Relaxed structures: Hg4ZnS5

Films of Hg4ZnS5 with (100) faces were cut to different thicknesses. Each has the bulk's composition, and bare surfaces. Indices refer to the conventional cell of the ordered crystal (I-4m2). The in-plane lattice was held at the bulk's, and all atoms relaxed.

Hg4ZnS5 (I-4m2), relaxed in PBEsol (Quantum ESPRESSO):
{"group": "I-4m2", "cell": {"a": 4.063, "c": 29.165}, "sites": [["Hg", "4e", 0, 0, 0.0935], ["Hg", "4e", 0, 0, 0.3022], ["S", "2c", 0, 0.5, 0.25], ["S", "4f", 0, 0.5, 0.0411], ["S", "4f", 0, 0.5, 0.6457], ["Zn", "2b", 0, 0, 0.5]]}

The (100) surface of Hg4ZnS5 (I-4m2), 4.1 Å film, relaxed in PBEsol (Quantum ESPRESSO):
20
Lattice="4.063 0 0 0 29.1649 0 0 0 15.0337" pbc="T T F"
S 0 1.089 6.291
S 0 7.054 6.289
S 0 18.653 6.269
S 0 24.642 6.304
S 0 13.191 6.466
Zn 2.031 0.257 7.046
Hg 2.031 5.948 7.198
Hg 2.031 17.546 7.174
Hg 2.031 23.539 7.213
Hg 2.031 12.032 7.294
Hg 0 26.615 7.74
Hg 0 8.957 7.821
Hg 0 20.53 7.836
Hg 0 2.963 7.86
Zn 0 14.84 7.988
S 2.031 27.773 8.567
S 2.031 10.059 8.73
S 2.031 15.672 8.743
S 2.031 21.637 8.745
S 2.031 4.07 8.765

The (100) surface of Hg4ZnS5 (I-4m2), 6.1 Å film, relaxed in PBEsol (Quantum ESPRESSO):
30
Lattice="4.063 0 0 0 29.1649 0 0 0 17.0673" pbc="T T F"
S 0 1.143 6.35
S 0 7.224 6.314
S 0 18.88 6.307
S 0 24.899 6.313
S 0 13.346 6.477
Zn 2.031 0.216 6.922
Hg 2.031 5.967 6.899
Hg 2.031 17.625 6.896
Hg 2.031 23.643 6.901
Hg 2.031 12.052 6.958
Hg 0 2.459 8.534
S 2.031 4.061 8.534
Hg 0 8.485 8.534
S 2.031 10.09 8.534
Zn 0 14.448 8.534
S 2.031 15.715 8.534
Hg 0 20.13 8.534
S 2.031 21.738 8.534
Hg 0 26.154 8.534
S 2.031 27.75 8.534
Zn 2.031 0.216 10.145
Hg 2.031 12.052 10.109
Hg 2.031 5.967 10.168
Hg 2.031 17.625 10.172
Hg 2.031 23.643 10.166
S 0 13.346 10.591
S 0 1.143 10.717
S 0 7.224 10.754
S 0 18.88 10.76
S 0 24.899 10.755

The (100) surface of Hg4ZnS5 (I-4m2), 8.1 Å film, relaxed in PBEsol (Quantum ESPRESSO):
40
Lattice="4.063 0 0 0 29.1649 0 0 0 19.101" pbc="T T F"
S 0 7.139 6.218
S 0 18.759 6.235
S 0 1.062 6.338
S 0 24.771 6.339
S 0 13.349 6.462
Zn 2.031 0.246 7.07
Hg 2.031 5.992 7.08
Hg 2.031 12.133 7.132
Hg 2.031 17.594 7.062
Hg 2.031 23.604 7.177
Hg 0 8.797 8.03
Hg 0 20.367 8.096
Hg 0 2.731 8.186
Hg 0 26.358 8.221
Zn 0 14.563 8.406
S 2.031 10.171 8.639
S 2.031 4.149 8.693
S 2.031 15.743 8.671
S 2.031 27.809 8.695
S 2.031 21.728 8.754
S 0 7.146 10.347
S 0 1.161 10.43
S 0 13.227 10.406
S 0 18.732 10.408
S 0 24.754 10.462
Zn 2.031 29.146 10.695
Hg 2.031 11.775 10.88
Hg 2.031 17.314 10.915
Hg 2.031 5.784 11.005
Hg 2.031 23.379 11.071
Hg 0 9.021 11.924
Hg 0 3.012 12.039
Zn 0 14.828 12.031
Hg 0 20.574 12.021
Hg 0 26.715 11.969
S 2.031 27.931 12.639
S 2.031 10.189 12.762
S 2.031 15.644 12.763
S 2.031 4.176 12.866
S 2.031 21.722 12.883
